Relaxed structures: TaW2MoP4

In TaW2MoP4, every Mo atom was replaced by V, Nb or Re. Each began in the structure of TaW2MoP4, and the atoms and the lattice relaxed within its symmetry.

TaW2MoP4 (P-6m2), relaxed in mBEEF (VASP):
{"group": "P-6m2", "cell": {"a": 3.227, "c": 12.797}, "sites": [["Mo", "1a", 0, 0, 0], ["P", "2h", "1/3", "2/3", 0.124], ["P", "2h", "1/3", "2/3", 0.37], ["Ta", "1b", 0, 0, 0.5], ["W", "2g", 0, 0, 0.2463]]}

TaW2MoP4 (P-6m2), relaxed in r2SCAN+SOC (our DFT code):
{"group": "P-6m2", "cell": {"a": 3.252, "c": 12.884}, "sites": [["Mo", "1a", 0, 0, 0], ["P", "2h", "1/3", "2/3", 0.1234], ["P", "2h", "1/3", "2/3", 0.3698], ["Ta", "1b", 0, 0, 0.5], ["W", "2g", 0, 0, 0.2461]]}

TaW2VP4 (P-6m2), relaxed in PBEsol (our DFT code):
{"group": "P-6m2", "cell": {"a": 3.204, "c": 12.791}, "sites": [["P", "2h", "1/3", "2/3", 0.1167], ["P", "2h", "1/3", "2/3", 0.368], ["Ta", "1b", 0, 0, 0.5], ["V", "1a", 0, 0, 0], ["W", "2g", 0, 0, 0.2434]]}

TaW2VP4 (P-6m2), relaxed in mBEEF (VASP):
{"group": "P-6m2", "cell": {"a": 3.208, "c": 12.722}, "sites": [["P", "2h", "1/3", "2/3", 0.1185], ["P", "2h", "1/3", "2/3", 0.3684], ["Ta", "1b", 0, 0, 0.5], ["V", "1a", 0, 0, 0], ["W", "2g", 0, 0, 0.2445]]}

TaW2VP4 (P-6m2), relaxed in r2SCAN+SOC (our DFT code):
{"group": "P-6m2", "cell": {"a": 3.232, "c": 12.793}, "sites": [["P", "2h", "1/3", "2/3", 0.1174], ["P", "2h", "1/3", "2/3", 0.368], ["Ta", "1b", 0, 0, 0.5], ["V", "1a", 0, 0, 0], ["W", "2g", 0, 0, 0.2439]]}

TaW2NbP4 (P-6m2), relaxed in PBEsol (our DFT code):
{"group": "P-6m2", "cell": {"a": 3.245, "c": 13.014}, "sites": [["Nb", "1a", 0, 0, 0], ["P", "2h", "1/3", "2/3", 0.1282], ["P", "2h", "1/3", "2/3", 0.372], ["Ta", "1b", 0, 0, 0.5], ["W", "2g", 0, 0, 0.2502]]}

TaW2NbP4 (P-6m2), relaxed in mBEEF (VASP):
{"group": "P-6m2", "cell": {"a": 3.248, "c": 12.925}, "sites": [["Nb", "1a", 0, 0, 0], ["P", "2h", "1/3", "2/3", 0.1292], ["P", "2h", "1/3", "2/3", 0.3721], ["Ta", "1b", 0, 0, 0.5], ["W", "2g", 0, 0, 0.2506]]}

TaW2NbP4 (P-6m2), relaxed in r2SCAN+SOC (our DFT code):
{"group": "P-6m2", "cell": {"a": 3.275, "c": 13.013}, "sites": [["Nb", "1a", 0, 0, 0], ["P", "2h", "1/3", "2/3", 0.1289], ["P", "2h", "1/3", "2/3", 0.3719], ["Ta", "1b", 0, 0, 0.5], ["W", "2g", 0, 0, 0.2505]]}

TaW2ReP4 (P-6m2), relaxed in PBEsol (our DFT code):
{"group": "P-6m2", "cell": {"a": 3.237, "c": 12.734}, "sites": [["P", "2h", "1/3", "2/3", 0.1208], ["P", "2h", "1/3", "2/3", 0.3692], ["Re", "1a", 0, 0, 0], ["Ta", "1b", 0, 0, 0.5], ["W", "2g", 0, 0, 0.2429]]}

TaW2ReP4 (P-6m2), relaxed in mBEEF (VASP):
{"group": "P-6m2", "cell": {"a": 3.237, "c": 12.618}, "sites": [["P", "2h", "1/3", "2/3", 0.1205], ["P", "2h", "1/3", "2/3", 0.3689], ["Re", "1a", 0, 0, 0], ["Ta", "1b", 0, 0, 0.5], ["W", "2g", 0, 0, 0.2424]]}

TaW2ReP4 (P-6m2), relaxed in r2SCAN+SOC (our DFT code):
{"group": "P-6m2", "cell": {"a": 3.263, "c": 12.72}, "sites": [["P", "2h", "1/3", "2/3", 0.1206], ["P", "2h", "1/3", "2/3", 0.3689], ["Re", "1a", 0, 0, 0], ["Ta", "1b", 0, 0, 0.5], ["W", "2g", 0, 0, 0.2426]]}
